Relaxed structures: Mg3Y4Sn

In Mg3Y4Sn, every Y atom was replaced by La, Dy or Er. Each began in the structure of Mg3Y4Sn, and the atoms and the lattice relaxed within its symmetry.

Mg3Y4Sn (R-3m), relaxed in MS-PBEl (VASP):
{"group": "R-3m", "cell": {"a": 5.356, "c": 26.237}, "sites": [["Mg", "3a", 0, 0, 0], ["Mg", "6c", 0, 0, 0.2546], ["Sn", "3b", 0, 0, 0.5], ["Y", "6c", 0, 0, 0.1253], ["Y", "6c", 0, 0, 0.3759]]}

Mg3La4Sn (R-3m), relaxed in PBEsol (VASP):
{"group": "R-3m", "cell": {"a": 5.505, "c": 27.044}, "sites": [["La", "6c", 0, 0, 0.1262], ["La", "6c", 0, 0, 0.3764], ["Mg", "3a", 0, 0, 0], ["Mg", "6c", 0, 0, 0.254], ["Sn", "3b", 0, 0, 0.5]]}

Mg3La4Sn (R-3m), relaxed in MS-PBEl (VASP):
{"group": "R-3m", "cell": {"a": 5.59, "c": 27.436}, "sites": [["La", "6c", 0, 0, 0.1264], ["La", "6c", 0, 0, 0.3768], ["Mg", "3a", 0, 0, 0], ["Mg", "6c", 0, 0, 0.255], ["Sn", "3b", 0, 0, 0.5]]}

Mg3La4Sn (R-3m), held on the lattice of Mg3Y4Sn, relaxed in r2SCAN (VASP):
{"group": "R-3m", "cell": {"a": 5.336, "c": 26.158}, "sites": [["La", "6c", 0, 0, 0.1243], ["La", "6c", 0, 0, 0.3737], ["Mg", "3a", 0, 0, 0], ["Mg", "6c", 0, 0, 0.2522], ["Sn", "3b", 0, 0, 0.5]]}

Mg3La4Sn (R-3m), held on the lattice of Mg3Y4Sn, relaxed in PBEsol (VASP):
{"group": "R-3m", "cell": {"a": 5.271, "c": 25.84}, "sites": [["La", "6c", 0, 0, 0.1243], ["La", "6c", 0, 0, 0.374], ["Mg", "3a", 0, 0, 0], ["Mg", "6c", 0, 0, 0.2515], ["Sn", "3b", 0, 0, 0.5]]}

Mg3La4Sn (R-3m), held on the lattice of Mg3Y4Sn, relaxed in MS-PBEl (VASP):
{"group": "R-3m", "cell": {"a": 5.356, "c": 26.237}, "sites": [["La", "6c", 0, 0, 0.1248], ["La", "6c", 0, 0, 0.3746], ["Mg", "3a", 0, 0, 0], ["Mg", "6c", 0, 0, 0.2526], ["Sn", "3b", 0, 0, 0.5]]}
